Relaxed structures: Sb4Se3Te3

Films of Sb4Se3Te3 with (010) faces were cut to different thicknesses. Each has the bulk's composition, and bare surfaces. Indices refer to the conventional cell of the ordered crystal (C2/m). The in-plane lattice was held at the bulk's, and all atoms relaxed.

Sb4Se3Te3 (C2/m), relaxed in PBEsol (VASP):
{"group": "C2/m", "cell": {"a": 20.031, "b": 4.139, "c": 7.12, "beta": 95.67}, "sites": [["Sb", "4i", 0.0935, 0.5, 0.1858], ["Sb", "4i", 0.0989, 0, 0.694], ["Se", "2a", 0, 0, 0], ["Se", "4i", 0.1679, 0, 0.3768], ["Te", "2d", 0, 0.5, 0.5], ["Te", "4i", 0.1892, 0.5, 0.882]]}

The (010) surface of Sb4Se3Te3 (C2/m), 4.1 Å film, relaxed in PBEsol (VASP):
20
Lattice="7.1218 0.0095 0 -2.0036 19.9335 0 0 0 15.0714" pbc="T T F"
Te 3.561 0.005 5.382
Sb 0.725 1.874 5.769
Sb 4.393 18.069 5.769
Te 5.649 3.667 6.154
Te -0.531 16.276 6.154
Se 0 0 7.459
Sb 4.225 1.753 7.505
Se 2.047 3.257 7.452
Se 3.071 16.686 7.452
Sb 0.893 18.19 7.505
Se 4.073 6.719 7.62
Sb 1.895 8.223 7.567
Se -1.002 9.967 7.613
Sb 3.223 11.72 7.567
Se 1.045 13.224 7.62
Te 0.471 6.31 8.918
Te 4.648 13.633 8.918
Sb 5.395 8.102 9.302
Sb -0.277 11.841 9.302
Te 2.559 9.971 9.69

The (010) surface of Sb4Se3Te3 (C2/m), 6.2 Å film, relaxed in PBEsol (VASP):
30
Lattice="7.1218 0.0095 0 -2.0036 19.9335 0 0 0 17.1428" pbc="T T F"
Te 3.561 0.005 6.411
Sb 0.843 1.973 6.642
Te 5.821 3.661 6.63
Sb 1.638 7.874 6.598
Sb 3.48 12.069 6.598
Te -0.703 16.282 6.63
Sb 4.275 17.97 6.642
Se -1.002 9.967 6.656
Se 3.769 6.59 6.758
Se 1.349 13.353 6.758
Se 0 0 8.571
Sb 4.462 1.728 8.571
Se 2.154 3.284 8.571
Te 0.235 6.299 8.571
Sb 5.16 8.336 8.571
Te 2.559 9.971 8.571
Sb -0.042 11.607 8.571
Te 4.884 13.644 8.571
Se 2.964 16.659 8.571
Sb 0.656 18.215 8.571
Se 3.769 6.59 10.385
Se 1.349 13.353 10.385
Sb 0.843 1.973 10.501
Te 5.821 3.661 10.512
Sb 1.638 7.874 10.545
Se -1.002 9.967 10.487
Sb 3.48 12.069 10.545
Te -0.703 16.282 10.512
Sb 4.275 17.97 10.501
Te 3.561 0.005 10.732

The (010) surface of Sb4Se3Te3 (C2/m), 8.3 Å film, relaxed in PBEsol (VASP):
40
Lattice="7.1218 0.0095 0 -2.0036 19.9335 0 0 0 19.2143" pbc="T T F"
Te 3.561 0.005 5.576
Sb 0.91 1.831 5.823
Sb 4.208 18.112 5.823
Te 5.896 3.792 5.897
Te -0.777 16.151 5.897
Sb 1.805 8.059 7.3
Sb 3.313 11.884 7.3
Se 2.203 3.393 7.396
Se 4.044 6.665 7.35
Se 1.074 13.278 7.35
Se 2.915 16.55 7.396
Sb 4.506 2.005 7.502
Se -1.002 9.967 7.514
Sb 0.613 17.938 7.502
Se 0 0 7.601
Te 0.493 6.36 9.077
Te 4.625 13.583 9.077
Sb 5.237 8.092 9.175
Sb -0.119 11.851 9.175
Te 2.559 9.971 9.299
Te 3.561 0.005 9.915
Sb 0.883 1.884 10.04
Sb 4.235 18.058 10.04
Te 5.627 3.616 10.137
Te -0.508 16.327 10.137
Se -1.002 9.967 11.613
Se 0 0 11.7
Sb 1.614 7.971 11.712
Sb 3.504 11.972 11.712
Se 3.917 6.583 11.818
Se 1.201 13.36 11.818
Sb 4.315 1.917 11.914
Se 2.076 3.311 11.864
Se 3.042 16.632 11.864
Sb 0.803 18.026 11.914
Te 0.225 6.184 13.318
Te 4.894 13.759 13.318
Sb 5.21 8.145 13.391
Sb -0.092 11.798 13.391
Te 2.559 9.971 13.638
